Relaxed structures: HfTiO4

Biaxial strain was applied to HfTiO4 in the (001) plane. Positive strain is tensile. Indices refer to the conventional cell of the ordered crystal (P2/c). The atoms and the rest of the lattice relaxed, so that the only stress is the imposed one.

HfTiO4 (P2/c), -0.8% biaxial strain in the (001) plane, relaxed in PBE:
{"group": "P2/c", "cell": {"a": 4.747, "b": 5.576, "c": 5.114, "beta": 92.7}, "sites": [["Hf", "2e", 0, 0.1924, 0.75], ["O", "4g", 0.2345, 0.1129, 0.0945], ["O", "4g", 0.278, 0.3965, 0.556], ["Ti", "2f", 0.5, 0.3277, 0.25]]}

HfTiO4 (P2/c), +0.8% biaxial strain in the (001) plane, relaxed in PBE:
{"group": "P2/c", "cell": {"a": 4.824, "b": 5.666, "c": 5.05, "beta": 92.21}, "sites": [["Hf", "2e", 0, 0.1926, 0.75], ["O", "4g", 0.2339, 0.1153, 0.0952], ["O", "4g", 0.2799, 0.3951, 0.56], ["Ti", "2f", 0.5, 0.3257, 0.25]]}

HfTiO4 (P2/c), +1.6% biaxial strain in the (001) plane, relaxed in PBE:
{"group": "P2/c", "cell": {"a": 4.862, "b": 5.711, "c": 5.017, "beta": 91.99}, "sites": [["Hf", "2e", 0, 0.193, 0.75], ["O", "4g", 0.2337, 0.1163, 0.0955], ["O", "4g", 0.2806, 0.3944, 0.5616], ["Ti", "2f", 0.5, 0.3244, 0.25]]}

HfTiO4 (P2/c), +1.6% biaxial strain in the (001) plane, other dimensions held, relaxed in PBE:
{"group": "P2/c", "cell": {"a": 4.862, "b": 5.711, "c": 5.082, "beta": 92.49}, "sites": [["Hf", "2e", 0, 0.1915, 0.75], ["O", "4g", 0.2327, 0.1178, 0.0959], ["O", "4g", 0.2814, 0.3922, 0.5616], ["Ti", "2f", 0.5, 0.3271, 0.25]]}
